Relaxed structures: MgCu2

In MgCu2, every Cu atom was replaced by Li, Ru or Au. Each began in the structure of MgCu2, and the atoms and the lattice relaxed within its symmetry.

MgCu2 (Fd-3m), relaxed in PW91 (VASP):
{"group": "Fd-3m", "origin": 2, "cell": {"a": 7.046}, "sites": [["Cu", "16d", 0, 0, 0.5], ["Mg", "8a", 0.125, 0.125, 0.125]]}

MgLi2 (Fd-3m), relaxed in PW91 (VASP):
{"group": "Fd-3m", "origin": 2, "cell": {"a": 7.828}, "sites": [["Li", "16d", 0, 0, 0.5], ["Mg", "8a", 0.125, 0.125, 0.125]]}

MgRu2 (Fd-3m), spin-polarized, unstable to distortion according to a learned potential, relaxed in PW91 (VASP):
{"group": "Fd-3m", "origin": 2, "cell": {"a": 7.277}, "sites": [["Mg", "8a", 0.125, 0.125, 0.125], ["Ru", "16d", 0, 0, 0.5]]}

MgAu2 (Fd-3m), unstable to distortion according to a learned potential, relaxed in PW91 (VASP):
{"group": "Fd-3m", "origin": 2, "cell": {"a": 7.81}, "sites": [["Au", "16d", 0, 0, 0.5], ["Mg", "8a", 0.125, 0.125, 0.125]]}

MgRu2 (Fd-3m), held on the lattice of MgCu2, relaxed in PBEsol (our DFT code):
{"group": "Fd-3m", "origin": 2, "cell": {"a": 6.936}, "sites": [["Mg", "8a", 0.125, 0.125, 0.125], ["Ru", "16d", 0, 0, 0.5]]}

MgRu2 (Fd-3m), held on the lattice of MgCu2, relaxed in PW91 (VASP):
{"group": "Fd-3m", "origin": 2, "cell": {"a": 7.045}, "sites": [["Mg", "8a", 0.125, 0.125, 0.125], ["Ru", "16d", 0, 0, 0.5]]}
